Relaxed structures: Ni2SeS

A uniaxial stress strained Ni2SeS along [1-100]. Positive strain is tensile. The atoms and the rest of the lattice relaxed, so that the only stress is the imposed one.

Ni2SeS (P-6m2), +1% uniaxial strain along [1-100], relaxed in PBE (Quantum ESPRESSO):
{"group": "Amm2", "cell": {"a": 5.23, "b": 3.548, "c": 6.244}, "sites": [["Ni", "4c", 0.2599, 0, 0.9995], ["S", "2b", 0.5, 0, 0.3341], ["Se", "2a", 0, 0, 0.6669]]}

Ni2SeS (P-6m2), +2% uniaxial strain along [1-100], relaxed in PBE (Quantum ESPRESSO):
{"group": "Amm2", "cell": {"a": 5.222, "b": 3.526, "c": 6.306}, "sites": [["Ni", "4c", 0.2597, 0, 0.9989], ["S", "2b", 0.5, 0, 0.3353], ["Se", "2a", 0, 0, 0.667]]}

Ni2SeS (P-6m2), +3% uniaxial strain along [1-100], relaxed in PBE (Quantum ESPRESSO):
{"group": "Amm2", "cell": {"a": 5.213, "b": 3.504, "c": 6.368}, "sites": [["Ni", "4c", 0.2593, 0, 0.9981], ["S", "2b", 0.5, 0, 0.3368], ["Se", "2a", 0, 0, 0.667]]}

Ni2SeS (P-6m2), +3% uniaxial strain along [1-100], other dimensions held, relaxed in PBE (Quantum ESPRESSO):
{"group": "Amm2", "cell": {"a": 5.24, "b": 3.569, "c": 6.368}, "sites": [["Ni", "4c", 0.2593, 0, 0.9986], ["S", "2b", 0.5, 0, 0.3364], ["Se", "2a", 0, 0, 0.6664]]}
